Relaxed structures: WMo2

Biaxial strain was applied to WMo2 in the (0001) plane. Positive strain is tensile. Indices refer to the conventional cell of the ordered crystal (P-3m1). On the cubic axes of the simpler crystal in which Mo and W aren't told apart, (0001) is of the type {111}. The atoms and the rest of the lattice relaxed, so that the only stress is the imposed one.

WMo2 (P-3m1), relaxed in r2SCAN (VASP):
{"group": "P-3m1", "cell": {"a": 4.471, "c": 2.737}, "sites": [["Mo", "2d", "1/3", "2/3", 0.3354], ["W", "1a", 0, 0, 0]]}

WMo2 (P-3m1), relaxed in SCAN (VASP):
{"group": "P-3m1", "cell": {"a": 4.443, "c": 2.727}, "sites": [["Mo", "2d", "1/3", "2/3", 0.3351], ["W", "1a", 0, 0, 0]]}

WMo2 (P-3m1), relaxed in optB88-vdW (CP2K):
{"group": "P-3m1", "cell": {"a": 4.493, "c": 2.749}, "sites": [["Mo", "2d", "1/3", "2/3", 0.3354], ["W", "1a", 0, 0, 0]]}

WMo2 (P-3m1), -1% biaxial strain in the (0001) plane, relaxed in r2SCAN (VASP):
{"group": "P-3m1", "cell": {"a": 4.427, "c": 2.763}, "sites": [["Mo", "2d", "1/3", "2/3", 0.3352], ["W", "1a", 0, 0, 0]]}

WMo2 (P-3m1), -1% biaxial strain in the (0001) plane, relaxed in PBEsol (VASP):
{"group": "P-3m1", "cell": {"a": 4.396, "c": 2.749}, "sites": [["Mo", "2d", "1/3", "2/3", 0.335], ["W", "1a", 0, 0, 0]]}

WMo2 (P-3m1), -1% biaxial strain in the (0001) plane, relaxed in LDA (GPAW):
{"group": "P-3m1", "cell": {"a": 4.361, "c": 2.728}, "sites": [["Mo", "2d", "1/3", "2/3", 0.3345], ["W", "1a", 0, 0, 0]]}

WMo2 (P-3m1), -1% biaxial strain in the (0001) plane, relaxed in SCAN (VASP):
{"group": "P-3m1", "cell": {"a": 4.399, "c": 2.753}, "sites": [["Mo", "2d", "1/3", "2/3", 0.335], ["W", "1a", 0, 0, 0]]}

WMo2 (P-3m1), -0.5% biaxial strain in the (0001) plane, relaxed in r2SCAN (VASP):
{"group": "P-3m1", "cell": {"a": 4.449, "c": 2.749}, "sites": [["Mo", "2d", "1/3", "2/3", 0.3353], ["W", "1a", 0, 0, 0]]}

WMo2 (P-3m1), -0.5% biaxial strain in the (0001) plane, relaxed in PBEsol (VASP):
{"group": "P-3m1", "cell": {"a": 4.418, "c": 2.735}, "sites": [["Mo", "2d", "1/3", "2/3", 0.3351], ["W", "1a", 0, 0, 0]]}

WMo2 (P-3m1), -0.5% biaxial strain in the (0001) plane, relaxed in LDA (GPAW):
{"group": "P-3m1", "cell": {"a": 4.383, "c": 2.714}, "sites": [["Mo", "2d", "1/3", "2/3", 0.3346], ["W", "1a", 0, 0, 0]]}

WMo2 (P-3m1), -0.5% biaxial strain in the (0001) plane, relaxed in SCAN (VASP):
{"group": "P-3m1", "cell": {"a": 4.421, "c": 2.739}, "sites": [["Mo", "2d", "1/3", "2/3", 0.3351], ["W", "1a", 0, 0, 0]]}

WMo2 (P-3m1), +0.5% biaxial strain in the (0001) plane, relaxed in r2SCAN (VASP):
{"group": "P-3m1", "cell": {"a": 4.494, "c": 2.726}, "sites": [["Mo", "2d", "1/3", "2/3", 0.3355], ["W", "1a", 0, 0, 0]]}

WMo2 (P-3m1), +0.5% biaxial strain in the (0001) plane, relaxed in PBEsol (VASP):
{"group": "P-3m1", "cell": {"a": 4.462, "c": 2.708}, "sites": [["Mo", "2d", "1/3", "2/3", 0.3352], ["W", "1a", 0, 0, 0]]}

WMo2 (P-3m1), +0.5% biaxial strain in the (0001) plane, relaxed in LDA (GPAW):
{"group": "P-3m1", "cell": {"a": 4.427, "c": 2.687}, "sites": [["Mo", "2d", "1/3", "2/3", 0.3347], ["W", "1a", 0, 0, 0]]}

WMo2 (P-3m1), +0.5% biaxial strain in the (0001) plane, relaxed in SCAN (VASP):
{"group": "P-3m1", "cell": {"a": 4.466, "c": 2.714}, "sites": [["Mo", "2d", "1/3", "2/3", 0.335], ["W", "1a", 0, 0, 0]]}

WMo2 (P-3m1), +1% biaxial strain in the (0001) plane, relaxed in r2SCAN (VASP):
{"group": "P-3m1", "cell": {"a": 4.516, "c": 2.714}, "sites": [["Mo", "2d", "1/3", "2/3", 0.3356], ["W", "1a", 0, 0, 0]]}

WMo2 (P-3m1), +1% biaxial strain in the (0001) plane, relaxed in PBEsol (VASP):
{"group": "P-3m1", "cell": {"a": 4.484, "c": 2.696}, "sites": [["Mo", "2d", "1/3", "2/3", 0.3353], ["W", "1a", 0, 0, 0]]}

WMo2 (P-3m1), +1% biaxial strain in the (0001) plane, relaxed in LDA (GPAW):
{"group": "P-3m1", "cell": {"a": 4.449, "c": 2.674}, "sites": [["Mo", "2d", "1/3", "2/3", 0.3348], ["W", "1a", 0, 0, 0]]}

WMo2 (P-3m1), +1% biaxial strain in the (0001) plane, relaxed in SCAN (VASP):
{"group": "P-3m1", "cell": {"a": 4.488, "c": 2.7}, "sites": [["Mo", "2d", "1/3", "2/3", 0.3348], ["W", "1a", 0, 0, 0]]}

WMo2 (P-3m1), +1% biaxial strain in the (0001) plane, relaxed in optB88-vdW (CP2K):
{"group": "P-3m1", "cell": {"a": 4.537, "c": 2.723}, "sites": [["Mo", "2d", "1/3", "2/3", 0.3357], ["W", "1a", 0, 0, 0]]}

WMo2 (P-3m1), +1% biaxial strain in the (0001) plane, other dimensions held, relaxed in r2SCAN (VASP):
{"group": "P-3m1", "cell": {"a": 4.516, "c": 2.737}, "sites": [["Mo", "2d", "1/3", "2/3", 0.3353], ["W", "1a", 0, 0, 0]]}

WMo2 (P-3m1), +1% biaxial strain in the (0001) plane, other dimensions held, relaxed in PBEsol (VASP):
{"group": "P-3m1", "cell": {"a": 4.484, "c": 2.721}, "sites": [["Mo", "2d", "1/3", "2/3", 0.3351], ["W", "1a", 0, 0, 0]]}

WMo2 (P-3m1), +1% biaxial strain in the (0001) plane, other dimensions held, relaxed in LDA (GPAW):
{"group": "P-3m1", "cell": {"a": 4.449, "c": 2.7}, "sites": [["Mo", "2d", "1/3", "2/3", 0.3346], ["W", "1a", 0, 0, 0]]}

WMo2 (P-3m1), +1% biaxial strain in the (0001) plane, other dimensions held, relaxed in SCAN (VASP):
{"group": "P-3m1", "cell": {"a": 4.488, "c": 2.727}, "sites": [["Mo", "2d", "1/3", "2/3", 0.3352], ["W", "1a", 0, 0, 0]]}
